Relaxed structures: In2Ga2PAs3

Films of In2Ga2PAs3 with (010) faces were cut to different thicknesses. Each has the bulk's composition, and bare surfaces. Indices refer to the conventional cell of the ordered crystal (Cm). On the hexagonal axes of the simpler crystal in which P and As aren't told apart, (010) is of the type {11-20}. The in-plane lattice was held at the bulk's, and all atoms relaxed.

The (010) surface of In2Ga2PAs3 (Cm), 4.1 Å film, relaxed in PBEsol (VASP):
16
Lattice="7.1217 0.0002 0 -2.3791 13.5144 0 0 0 15.0564" pbc="T T F"
As 6.09 4.431 6.103
As 1.316 11.25 6.115
As 3.772 7.629 6.296
P 1.406 0.867 6.518
Ga 5.812 6.6 7.174
In 3.345 10.044 7.235
In 0.971 3.238 7.284
Ga 1.005 13.378 7.261
In 4.534 3.287 7.821
Ga 2.194 6.621 7.795
In -0.218 9.995 7.772
Ga 4.623 13.357 7.882
P 0.216 7.624 8.538
As 4.962 0.872 8.76
As 2.506 4.493 8.942
As 4.901 11.188 8.953

The (010) surface of In2Ga2PAs3 (Cm), 6.2 Å film, relaxed in PBEsol (VASP):
24
Lattice="7.1217 0.0002 0 -2.3791 13.5144 0 0 0 17.1128" pbc="T T F"
As 5.903 4.356 6.143
As 1.06 11.086 6.149
As 3.59 7.453 6.34
P 1.22 0.721 6.433
In 1.03 3.214 6.798
In 3.354 10.026 6.778
Ga 5.817 6.64 6.977
Ga 0.958 13.38 6.953
Ga 0.268 0.16 8.556
As 4.948 0.882 8.556
In 4.994 3.568 8.556
As 2.523 4.451 8.556
Ga 2.55 6.929 8.556
P 0.197 7.624 8.556
In 0.19 10.233 8.556
As 4.874 11.201 8.556
Ga 5.817 6.64 10.135
Ga 0.958 13.38 10.16
In 1.03 3.214 10.315
In 3.354 10.026 10.335
P 1.22 0.721 10.679
As 3.59 7.453 10.773
As 5.903 4.356 10.97
As 1.06 11.086 10.964

The (010) surface of In2Ga2PAs3 (Cm), 8.2 Å film, relaxed in PBEsol (VASP):
32
Lattice="7.1217 0.0002 0 -2.3791 13.5144 0 0 0 19.1692" pbc="T T F"
As 5.921 4.379 6.035
As 1.096 11.1 6.046
As 3.587 7.464 6.399
P 1.215 0.719 6.517
In 0.948 3.203 6.941
In 3.302 10.023 6.929
Ga 0.932 13.318 7.043
Ga 5.776 6.577 7.077
In 4.859 3.472 8.29
In 0.104 10.149 8.317
Ga 0.183 0.104 8.548
Ga 2.448 6.866 8.508
As 4.888 0.839 8.591
P 0.136 7.587 8.598
As 2.453 4.402 8.668
As 4.844 11.158 8.674
As 6.034 4.401 10.496
As 1.264 11.159 10.501
P 1.325 0.83 10.572
Ga -1.006 6.861 10.621
As 3.699 7.596 10.579
Ga 3.638 0.109 10.661
In 1.293 3.392 10.853
In 3.67 10.229 10.879
Ga 2.121 6.561 12.126
Ga 4.586 13.334 12.092
In 4.491 3.266 12.241
In -0.241 9.96 12.228
P 0.025 7.476 12.652
As 4.776 0.706 12.771
As 2.286 4.343 13.123
As 4.732 11.136 13.134

The (010) surface of In2Ga2PAs3 (Cm), 10.3 Å film, relaxed in PBEsol (VASP):
40
Lattice="7.1217 0.0002 0 -2.3791 13.5144 0 0 0 21.2256" pbc="T T F"
As 5.862 4.365 6.085
As 1.025 11.078 6.085
As 3.569 7.429 6.409
P 1.184 0.687 6.533
In 3.261 9.993 6.83
In 0.917 3.173 6.853
Ga 5.762 6.573 7.108
Ga 0.908 13.307 7.055
In 4.872 3.479 8.396
In 0.095 10.152 8.408
As 2.451 4.404 8.512
Ga 2.448 6.858 8.544
As 4.827 11.164 8.51
Ga 0.171 0.097 8.59
As 4.88 0.833 8.601
P 0.135 7.582 8.635
Ga 3.589 0.078 10.613
P 1.277 0.797 10.613
In 1.302 3.361 10.613
As 6.01 4.371 10.613
Ga -1.038 6.841 10.613
As 3.652 7.551 10.613
In 3.638 10.186 10.613
As 1.198 11.116 10.613
Ga 0.171 0.097 12.635
As 4.88 0.833 12.624
P 0.135 7.582 12.591
As 2.451 4.404 12.714
Ga 2.448 6.858 12.681
As 4.827 11.164 12.716
In 4.872 3.479 12.829
In 0.095 10.152 12.818
Ga 5.762 6.573 14.118
Ga 0.908 13.307 14.171
In 0.917 3.173 14.372
In 3.261 9.993 14.396
P 1.184 0.687 14.692
As 3.569 7.429 14.816
As 5.862 4.365 15.14
As 1.025 11.078 15.14
